Relaxed structures: BeZn4S3Te2

The amount of Ag in BeZn4S3Te2 was varied, by putting it in place of one Zn atom (site 3 of 4) in cells of 40 and 10 atoms. In each cell the atoms and the lattice relaxed.

BeZn4S3Te2 (R3m), relaxed in r2SCAN:
{"group": "R3m", "cell": {"a": 3.959, "c": 48.684}, "sites": [["Be", "3a", 0, 0, 0.3923], ["S", "3a", 0, 0, 0.0475], ["S", "3a", 0, 0, 0.2555], ["S", "3a", 0, 0, 0.6514], ["Te", "3a", 0, 0, 0.4423], ["Te", "3a", 0, 0, 0.8517], ["Zn", "3a", 0, 0, 0.2081], ["Zn", "3a", 0, 0, 0.6034], ["Zn", "3a", 0, 0, 0.7984], ["Zn", "3a", 0, 0, 0.9994]]}

BeZn4S3Te2 (R3m), relaxed in r2SCANh:
{"group": "R3m", "cell": {"a": 3.958, "c": 48.674}, "sites": [["Be", "3a", 0, 0, 0.3924], ["S", "3a", 0, 0, 0.0475], ["S", "3a", 0, 0, 0.2555], ["S", "3a", 0, 0, 0.6514], ["Te", "3a", 0, 0, 0.4422], ["Te", "3a", 0, 0, 0.8517], ["Zn", "3a", 0, 0, 0.2081], ["Zn", "3a", 0, 0, 0.6034], ["Zn", "3a", 0, 0, 0.7984], ["Zn", "3a", 0, 0, 0.9994]]}

Ag substituting for Zn (site 3 of 4) in BeZn4S3Te2 (R3m), 6.25% Ag, spin-polarized, relaxed in r2SCAN:
{"group": "R3m", "cell": {"a": 7.869, "c": 49.283}, "sites": [["Ag", "3a", 0, 0, 0.2123], ["Be", "3a", 0, 0, 0.3913], ["Be", "9b", 0.0012, 0.5006, 0.3921], ["S", "3a", 0, 0, 0.048], ["S", "3a", 0, 0, 0.261], ["S", "3a", 0, 0, 0.6508], ["S", "9b", 0.0037, 0.5019, 0.652], ["S", "9b", 0.1668, 0.3337, 0.5884], ["S", "9b", 0.1672, 0.3345, 0.3803], ["Te", "3a", 0, 0, 0.4406], ["Te", "3a", 0, 0, 0.8516], ["Te", "9b", 0.0012, 0.5006, 0.4418], ["Te", "9b", 0.1678, 0.3355, 0.1833], ["Zn", "3a", 0, 0, 0.0005], ["Zn", "3a", 0, 0, 0.6033], ["Zn", "3a", 0, 0, 0.7987], ["Zn", "9b", 0.0019, 0.501, 0.6044], ["Zn", "9b", 0.0026, 0.5013, 0.2081], ["Zn", "9b", 0.1668, 0.3336, 0.3326], ["Zn", "9b", 0.1681, 0.3362, 0.131]]}

Ag substituting for Zn (site 3 of 4) in BeZn4S3Te2 (R3m), 6.25% Ag, spin-polarized, relaxed in PBEsol:
{"group": "R3m", "cell": {"a": 7.802, "c": 48.975}, "sites": [["Ag", "3a", 0, 0, 0.2125], ["Be", "3a", 0, 0, 0.3911], ["Be", "9b", 0.0011, 0.5006, 0.3919], ["S", "3a", 0, 0, 0.0482], ["S", "3a", 0, 0, 0.2608], ["S", "3a", 0, 0, 0.6509], ["S", "9b", 0.0036, 0.5018, 0.652], ["S", "9b", 0.1668, 0.3337, 0.5885], ["S", "9b", 0.1672, 0.3343, 0.3804], ["Te", "3a", 0, 0, 0.4403], ["Te", "3a", 0, 0, 0.8515], ["Te", "9b", 0.0013, 0.5006, 0.4415], ["Te", "9b", 0.1669, 0.3338, 0.1833], ["Zn", "3a", 0, 0, 0.0006], ["Zn", "3a", 0, 0, 0.6033], ["Zn", "3a", 0, 0, 0.7988], ["Zn", "9b", 0.0024, 0.5012, 0.6044], ["Zn", "9b", 0.0032, 0.5016, 0.2082], ["Zn", "9b", 0.1668, 0.3336, 0.3326], ["Zn", "9b", 0.1682, 0.3363, 0.1311]]}

Ag substituting for Zn (site 3 of 4) in BeZn4S3Te2 (R3m), 25% Ag, spin-polarized, relaxed in r2SCAN:
10
Lattice="1.9241 3.3327 0 -1.9241 3.3327 0 0 -2.2218 17.1556" pbc="T T T"
S 0 2.222 0.708
Zn 0 2.222 3.077
S 0 4.444 3.803
Ag 0 4.444 6.24
Te 0 0 7.92
Zn 0 0 10.484
Te 0 2.222 11.731
Be 0 2.222 14.212
S 0 4.444 14.758
Zn 0 4.444 17.135

Ag substituting for Zn (site 3 of 4) in BeZn4S3Te2 (R3m), 25% Ag, spin-polarized, relaxed in PBEsol:
10
Lattice="1.9066 3.3023 0 -1.9066 3.3023 0 0 -2.2015 17.0282" pbc="T T T"
S 0 2.202 0.711
Zn 0 2.202 3.06
S 0 4.403 3.793
Ag 0 4.403 6.193
Te 0 0 7.84
Zn 0 0 10.39
Te 0 2.202 11.651
Be 0 2.202 14.112
S 0 4.403 14.645
Zn 0 4.403 17.003
